Relaxed structures: CaZn2AlSi

In CaZn2AlSi, every Al atom was replaced by Ga, Ge or Sn. Each began in the structure of CaZn2AlSi, and the atoms and the lattice relaxed within its symmetry.

CaZn2AlSi (I-4m2), relaxed in LDA (VASP):
{"group": "I-4m2", "cell": {"a": 3.952, "c": 11.052}, "sites": [["Al", "2d", 0, 0.5, 0.75], ["Ca", "2a", 0, 0, 0], ["Si", "2c", 0, 0.5, 0.25], ["Zn", "4e", 0, 0, 0.3919]]}

CaZn2AlSi (I-4m2), relaxed in GAM (VASP):
{"group": "I-4m2", "cell": {"a": 3.922, "c": 11.555}, "sites": [["Al", "2d", 0, 0.5, 0.75], ["Ca", "2a", 0, 0, 0], ["Si", "2c", 0, 0.5, 0.25], ["Zn", "4e", 0, 0, 0.3922]]}

CaZn2AlSi (I-4m2), relaxed in r2SCAN+SOC (our DFT code):
{"group": "I-4m2", "cell": {"a": 4.017, "c": 11.226}, "sites": [["Al", "2d", 0, 0.5, 0.75], ["Ca", "2a", 0, 0, 0], ["Si", "2c", 0, 0.5, 0.25], ["Zn", "4e", 0, 0, 0.3911]]}

CaZn2AlSi (I-4m2), relaxed in HSE06 (our DFT code):
{"group": "I-4m2", "cell": {"a": 4.042, "c": 11.377}, "sites": [["Al", "2d", 0, 0.5, 0.75], ["Ca", "2a", 0, 0, 0], ["Si", "2c", 0, 0.5, 0.25], ["Zn", "4e", 0, 0, 0.3915]]}

CaZn2GaSi (I-4m2), relaxed in LDA (VASP):
{"group": "I-4m2", "cell": {"a": 3.973, "c": 10.911}, "sites": [["Ca", "2a", 0, 0, 0], ["Ga", "2d", 0, 0.5, 0.75], ["Si", "2c", 0, 0.5, 0.25], ["Zn", "4e", 0, 0, 0.391]]}

CaZn2GaSi (I-4m2), relaxed in GAM (VASP):
{"group": "I-4m2", "cell": {"a": 3.985, "c": 11.531}, "sites": [["Ca", "2a", 0, 0, 0], ["Ga", "2d", 0, 0.5, 0.75], ["Si", "2c", 0, 0.5, 0.25], ["Zn", "4e", 0, 0, 0.3908]]}

CaZn2GeSi (I-4m2), unstable to distortion according to a learned potential, relaxed in PBEsol (our DFT code):
{"group": "I-4m2", "cell": {"a": 4.125, "c": 10.759}, "sites": [["Ca", "2a", 0, 0, 0], ["Ge", "2d", 0, 0.5, 0.75], ["Si", "2c", 0, 0.5, 0.25], ["Zn", "4e", 0, 0, 0.3888]]}

CaZn2GeSi (I-4m2), unstable to distortion according to a learned potential, relaxed in LDA (VASP):
{"group": "I-4m2", "cell": {"a": 4.091, "c": 10.624}, "sites": [["Ca", "2a", 0, 0, 0], ["Ge", "2d", 0, 0.5, 0.75], ["Si", "2c", 0, 0.5, 0.25], ["Zn", "4e", 0, 0, 0.3891]]}

CaZn2GeSi (I-4m2), unstable to distortion according to a learned potential, relaxed in GAM (VASP):
{"group": "I-4m2", "cell": {"a": 4.109, "c": 11.18}, "sites": [["Ca", "2a", 0, 0, 0], ["Ge", "2d", 0, 0.5, 0.75], ["Si", "2c", 0, 0.5, 0.25], ["Zn", "4e", 0, 0, 0.3881]]}

CaZn2GeSi (I-4m2), unstable to distortion according to a learned potential, relaxed in r2SCAN+SOC (our DFT code):
{"group": "I-4m2", "cell": {"a": 4.153, "c": 10.803}, "sites": [["Ca", "2a", 0, 0, 0], ["Ge", "2d", 0, 0.5, 0.75], ["Si", "2c", 0, 0.5, 0.25], ["Zn", "4e", 0, 0, 0.3885]]}

CaZn2GeSi (I-4m2), unstable to distortion according to a learned potential, relaxed in HSE06 (our DFT code):
{"group": "I-4m2", "cell": {"a": 4.17, "c": 10.975}, "sites": [["Ca", "2a", 0, 0, 0], ["Ge", "2d", 0, 0.5, 0.75], ["Si", "2c", 0, 0.5, 0.25], ["Zn", "4e", 0, 0, 0.3888]]}

CaZn2SnSi (I-4m2), relaxed in PBEsol (our DFT code):
{"group": "I-4m2", "cell": {"a": 4.28, "c": 11.055}, "sites": [["Ca", "2a", 0, 0, 0], ["Si", "2c", 0, 0.5, 0.25], ["Sn", "2d", 0, 0.5, 0.75], ["Zn", "4e", 0, 0, 0.3928]]}

CaZn2SnSi (I-4m2), relaxed in LDA (VASP):
{"group": "I-4m2", "cell": {"a": 4.242, "c": 10.923}, "sites": [["Ca", "2a", 0, 0, 0], ["Si", "2c", 0, 0.5, 0.25], ["Sn", "2d", 0, 0.5, 0.75], ["Zn", "4e", 0, 0, 0.393]]}

CaZn2SnSi (I-4m2), relaxed in GAM (VASP):
{"group": "I-4m2", "cell": {"a": 4.269, "c": 11.487}, "sites": [["Ca", "2a", 0, 0, 0], ["Si", "2c", 0, 0.5, 0.25], ["Sn", "2d", 0, 0.5, 0.75], ["Zn", "4e", 0, 0, 0.3927]]}

CaZn2SnSi (I-4m2), relaxed in r2SCAN+SOC (our DFT code):
{"group": "I-4m2", "cell": {"a": 4.311, "c": 11.109}, "sites": [["Ca", "2a", 0, 0, 0], ["Si", "2c", 0, 0.5, 0.25], ["Sn", "2d", 0, 0.5, 0.75], ["Zn", "4e", 0, 0, 0.3926]]}

CaZn2SnSi (I-4m2), relaxed in HSE06 (our DFT code):
{"group": "I-4m2", "cell": {"a": 4.331, "c": 11.249}, "sites": [["Ca", "2a", 0, 0, 0], ["Si", "2c", 0, 0.5, 0.25], ["Sn", "2d", 0, 0.5, 0.75], ["Zn", "4e", 0, 0, 0.3925]]}

CaZn2GaSi (I-4m2), held on the lattice of CaZn2AlSi, relaxed in r2SCAN (our DFT code):
{"group": "I-4m2", "cell": {"a": 4.018, "c": 11.227}, "sites": [["Ca", "2a", 0, 0, 0], ["Ga", "2d", 0, 0.5, 0.75], ["Si", "2c", 0, 0.5, 0.25], ["Zn", "4e", 0, 0, 0.3906]]}

CaZn2GaSi (I-4m2), held on the lattice of CaZn2AlSi, relaxed in PBEsol (our DFT code):
{"group": "I-4m2", "cell": {"a": 3.993, "c": 11.181}, "sites": [["Ca", "2a", 0, 0, 0], ["Ga", "2d", 0, 0.5, 0.75], ["Si", "2c", 0, 0.5, 0.25], ["Zn", "4e", 0, 0, 0.3911]]}

CaZn2GaSi (I-4m2), held on the lattice of CaZn2AlSi, relaxed in LDA (VASP):
{"group": "I-4m2", "cell": {"a": 3.952, "c": 11.05}, "sites": [["Ca", "2a", 0, 0, 0], ["Ga", "2d", 0, 0.5, 0.75], ["Si", "2c", 0, 0.5, 0.25], ["Zn", "4e", 0, 0, 0.3914]]}

CaZn2GaSi (I-4m2), held on the lattice of CaZn2AlSi, relaxed in GAM (VASP):
{"group": "I-4m2", "cell": {"a": 3.922, "c": 11.555}, "sites": [["Ca", "2a", 0, 0, 0], ["Ga", "2d", 0, 0.5, 0.75], ["Si", "2c", 0, 0.5, 0.25], ["Zn", "4e", 0, 0, 0.3914]]}

CaZn2GaSi (I-4m2), held on the lattice of CaZn2AlSi, relaxed in r2SCAN+SOC (our DFT code):
{"group": "I-4m2", "cell": {"a": 4.017, "c": 11.227}, "sites": [["Ca", "2a", 0, 0, 0], ["Ga", "2d", 0, 0.5, 0.75], ["Si", "2c", 0, 0.5, 0.25], ["Zn", "4e", 0, 0, 0.3906]]}

CaZn2GaSi (I-4m2), held on the lattice of CaZn2AlSi, relaxed in HSE06 (our DFT code):
{"group": "I-4m2", "cell": {"a": 4.042, "c": 11.376}, "sites": [["Ca", "2a", 0, 0, 0], ["Ga", "2d", 0, 0.5, 0.75], ["Si", "2c", 0, 0.5, 0.25], ["Zn", "4e", 0, 0, 0.3911]]}
